Crystal record: Ni3Au3Sn2 (R-3m)

This crystal was built from Co3Au3Sn2 (R-3m; itself made from Ni3Sn by substitution) by replacing Co by Ni.

VASP relaxed the cell in PBEsol, with PBE PAW potentials (Ni, Sn_d, Au), a 500 eV cutoff, Gaussian smearing of 0.1 eV. A copy was also relaxed with PBE (our DFT code).

Computing times, on virtual CPUs of a shared Intel Xeon (Granite Rapids) server
Method | k-points | One run
PBEsol (VASP) | 11×11×11 | not given
PBE (our DFT code) | 11×11×11 | 73 s on 2 CPUs
r2SCAN+rVV10 (our DFT code) | 11×11×11 | 3.5 min on 2 CPUs
One run is the wall time to compute the 8-atom cell from scratch, at fixed geometry with those k-points, plus any analysis of its bands, orbitals and charges, which differs between methods.

The density of states is a broadened average over interpolated bands, and can be 20% or more from the value at the Fermi level itself. The properties listed below are for a state with no moment on Ni.

Formation energy (eV/atom): PBEsol gives −0.077, PBE gives −0.042
Volume per atom (Å³): PBEsol gives 15.83, PBE gives 16.74
Density of states at E_F (states/eV per atom): PBEsol gives 0.46, PBE gives 0.50

It has no band gap in PBEsol. The machine-learned potential MACE-MPA-0 has no result, as it relaxes the parent to another structure.

data_Ni3Au3Sn2
_symmetry_space_group_name_H-M 'R-3m'
_symmetry_Int_Tables_number 166
_cell_length_a 4.311
_cell_length_b 4.311
_cell_length_c 23.609
_cell_angle_alpha 90
_cell_angle_beta 90
_cell_angle_gamma 120
loop_
_atom_site_label
_atom_site_fract_x
_atom_site_fract_y
_atom_site_fract_z
Ni1 0 0 0
Ni2 0 0 0.3889
Sn1 0 0 0.2795
Au1 0 0 0.5
Au2 0 0 0.114